Relaxed structures: TiAu4

The amount of Ta in TiAu4 was varied, by putting it in place of one Ti atom in cells of 30 and 20 atoms. In each cell the atoms and the lattice relaxed.

TiAu4 (I4/m), relaxed in LDA (VASP):
{"group": "I4/m", "cell": {"a": 6.417, "c": 3.929}, "sites": [["Au", "8h", 0.1053, 0.2943, 0.5], ["Ti", "2a", 0, 0, 0]]}

TiAu4 (I4/m), relaxed in r2SCAN (GPAW):
{"group": "I4/m", "cell": {"a": 6.555, "c": 3.996}, "sites": [["Au", "8h", 0.1048, 0.2932, 0.5], ["Ti", "2a", 0, 0, 0]]}

Ta substituting for Ti in TiAu4 (I4/m), 16.7% Ta, relaxed in LDA (VASP):
{"group": "C2/m", "cell": {"a": 9.067, "b": 11.866, "c": 9.066, "beta": 90.04}, "sites": [["Au", "4i", 0.0935, 0.5, 0.7998], ["Au", "4i", 0.0936, 0, 0.3004], ["Au", "4i", 0.1997, 0.5, 0.0945], ["Au", "4i", 0.2002, 0, 0.5927], ["Au", "8j", 0.0944, 0.3336, 0.3006], ["Au", "8j", 0.0951, 0.1672, 0.799], ["Au", "8j", 0.1999, 0.3331, 0.5947], ["Au", "8j", 0.2006, 0.1669, 0.095], ["Ta", "2a", 0, 0, 0], ["Ti", "2d", 0, 0.5, 0.5], ["Ti", "4g", 0, 0.3338, 0], ["Ti", "4h", 0, 0.1674, 0.5]]}

Ta substituting for Ti in TiAu4 (I4/m), 25% Ta, relaxed in LDA (VASP):
{"group": "I4/m", "cell": {"a": 9.033, "c": 7.985}, "sites": [["Au", "8h", 0.0937, 0.6999, 0.5], ["Au", "8h", 0.0951, 0.6996, 0], ["Au", "16i", 0.0947, 0.2008, 0.2502], ["Ta", "2a", 0, 0, 0], ["Ti", "2b", 0, 0, 0.5], ["Ti", "4d", 0, 0.5, 0.25]]}

Ta substituting for Ti in TiAu4 (I4/m), 25% Ta, relaxed in r2SCAN (GPAW):
{"group": "I4/m", "cell": {"a": 9.255, "c": 8.066}, "sites": [["Au", "8h", 0.0928, 0.6987, 0.5], ["Au", "8h", 0.095, 0.6996, 0], ["Au", "16i", 0.0944, 0.1997, 0.25], ["Ta", "2a", 0, 0, 0], ["Ti", "2b", 0, 0, 0.5], ["Ti", "4d", 0, 0.5, 0.25]]}
